Relaxed structures: NbW5Mo4

Films of NbW5Mo4 were cut with (110) or (101) faces. Each has the bulk's composition, and bare surfaces. Indices refer to the conventional cell of the ordered crystal (P4/mmm). On the cubic axes of the simpler crystal in which Nb and Mo aren't told apart, (110) is of the type {110} and (101) is of the type {510}. The in-plane lattice was held at the bulk's, and all atoms relaxed.

NbW5Mo4 (P4/mmm), relaxed in r2SCAN+SOC:
{"group": "P4/mmm", "cell": {"a": 3.17, "c": 15.898}, "sites": [["Mo", "2g", 0, 0, 0.2021], ["Mo", "2g", 0, 0, 0.4007], ["Nb", "1a", 0, 0, 0], ["W", "1d", 0.5, 0.5, 0.5], ["W", "2h", 0.5, 0.5, 0.104], ["W", "2h", 0.5, 0.5, 0.3019]]}

The (110) surface of NbW5Mo4 (P4/mmm), 8.9 Å film, relaxed in r2SCAN+SOC:
40
Lattice="15.8981 0 0 0 4.4834 0 0 0 19.6866" pbc="T T F"
Nb 0 2.242 6.386
Mo 3.206 2.242 6.543
Mo 6.372 2.242 6.545
Mo 9.526 2.242 6.545
Mo 12.692 2.242 6.543
W 1.676 0 6.569
W 4.804 0 6.608
W 7.949 0 6.609
W 11.094 0 6.608
W 14.222 0 6.569
Nb 0 0 8.701
Mo 3.198 0 8.721
Mo 6.366 0 8.731
Mo 9.532 0 8.731
Mo 12.7 0 8.721
W 1.633 2.242 8.697
W 4.791 2.242 8.711
W 7.949 2.242 8.711
W 11.107 2.242 8.711
W 14.265 2.242 8.697
W 1.633 0 10.989
W 4.791 0 10.976
W 7.949 0 10.975
W 11.107 0 10.976
W 14.265 0 10.989
Nb 0 2.242 10.985
Mo 3.198 2.242 10.966
Mo 6.366 2.242 10.956
Mo 9.532 2.242 10.956
Mo 12.7 2.242 10.966
Mo 3.206 0 13.144
Mo 6.372 0 13.141
Mo 9.526 0 13.141
Mo 12.692 0 13.144
W 1.676 2.242 13.118
W 4.804 2.242 13.078
W 7.949 2.242 13.077
W 11.094 2.242 13.078
W 14.222 2.242 13.118
Nb 0 0 13.3

The (101) surface of NbW5Mo4 (P4/mmm), 12.4 Å film, relaxed in r2SCAN:
40
Lattice="16.2034 0 0 0 3.1703 0 0 0 24.7504" pbc="T T F"
Mo 9.197 0 6.671
W 1.356 1.585 6.674
Mo 12.341 0 7.258
W 4.332 1.585 7.319
Nb 15.633 0 7.595
W 7.522 1.585 7.735
W 10.57 1.585 8.316
Mo 2.51 0 8.363
Mo 5.601 0 8.931
W 13.656 1.585 8.863
Mo 8.693 0 9.616
W 0.656 1.585 9.597
Mo 11.808 0 10.238
W 3.759 1.585 10.268
Nb 14.948 0 10.788
W 6.841 1.585 10.827
Mo 1.883 0 11.437
W 9.953 1.585 11.42
W 13.051 1.585 12.035
Mo 4.998 0 12.059
Mo 8.1 0 12.692
W 0.047 1.585 12.715
Mo 11.215 0 13.313
W 3.145 1.585 13.33
W 6.257 1.585 13.923
Nb 14.353 0 13.962
Mo 1.29 0 14.512
W 9.339 1.585 14.482
Mo 4.404 0 15.134
W 12.442 1.585 15.154
Mo 7.497 0 15.819
W 15.645 1.585 15.887
Mo 10.588 0 16.387
W 2.528 1.585 16.435
W 5.576 1.585 17.016
Nb 13.668 0 17.156
W 8.766 1.585 17.432
Mo 0.756 0 17.493
Mo 3.901 0 18.079
W 11.741 1.585 18.076

The (101) surface of NbW5Mo4 (P4/mmm), 12.4 Å film, relaxed in PBEsol:
40
Lattice="16.0991 0 0 0 3.1521 0 0 0 24.7504" pbc="T T F"
Mo 9.151 0 6.714
W 1.349 1.576 6.71
Mo 12.264 0 7.282
W 4.32 1.576 7.335
Nb 15.524 0 7.628
W 7.454 1.576 7.759
W 10.501 1.576 8.345
Mo 2.495 0 8.387
W 13.578 1.576 8.89
Mo 5.571 0 8.957
Mo 8.639 0 9.629
W 0.647 1.576 9.608
Mo 11.738 0 10.247
W 3.735 1.576 10.276
Nb 14.851 0 10.798
W 6.796 1.576 10.836
Mo 1.869 0 11.444
W 9.892 1.576 11.429
W 12.973 1.576 12.043
Mo 4.964 0 12.064
Mo 8.049 0 12.686
W 0.04 1.576 12.708
Mo 11.145 0 13.307
W 3.121 1.576 13.321
W 6.217 1.576 13.914
Nb 14.262 0 13.953
Mo 1.275 0 14.503
W 9.278 1.576 14.474
Mo 4.374 0 15.122
W 12.366 1.576 15.143
Mo 7.442 0 15.793
W 15.534 1.576 15.86
Mo 10.518 0 16.363
W 2.512 1.576 16.405
W 5.559 1.576 16.992
Nb 13.588 0 17.122
W 8.693 1.576 17.415
Mo 0.749 0 17.469
Mo 3.862 0 18.037
W 11.664 1.576 18.041

The (101) surface of NbW5Mo4 (P4/mmm), 12.4 Å film, relaxed in r2SCAN+SOC:
40
Lattice="16.2111 0 0 0 3.1702 0 0 0 24.7504" pbc="T T F"
Mo 9.207 0 6.671
W 1.369 1.585 6.667
Mo 12.348 0 7.256
W 4.335 1.585 7.315
Nb 15.637 0 7.594
W 7.525 1.585 7.734
W 10.574 1.585 8.318
Mo 2.513 0 8.364
Mo 5.608 0 8.934
W 13.662 1.585 8.865
Mo 8.7 0 9.615
W 0.657 1.585 9.591
Mo 11.814 0 10.236
W 3.761 1.585 10.263
Nb 14.956 0 10.787
W 6.847 1.585 10.828
Mo 1.885 0 11.438
W 9.96 1.585 11.424
W 13.057 1.585 12.037
Mo 5 0 12.059
Mo 8.103 0 12.692
W 0.047 1.585 12.713
Mo 11.219 0 13.313
W 3.144 1.585 13.327
W 6.257 1.585 13.923
Nb 14.359 0 13.963
Mo 1.289 0 14.515
W 9.343 1.585 14.487
Mo 4.404 0 15.135
W 12.447 1.585 15.159
Mo 7.496 0 15.816
W 15.653 1.585 15.886
Mo 10.591 0 16.387
W 2.53 1.585 16.432
W 5.579 1.585 17.016
Nb 13.678 0 17.157
W 8.769 1.585 17.435
Mo 0.756 0 17.494
Mo 3.897 0 18.079
W 11.735 1.585 18.083
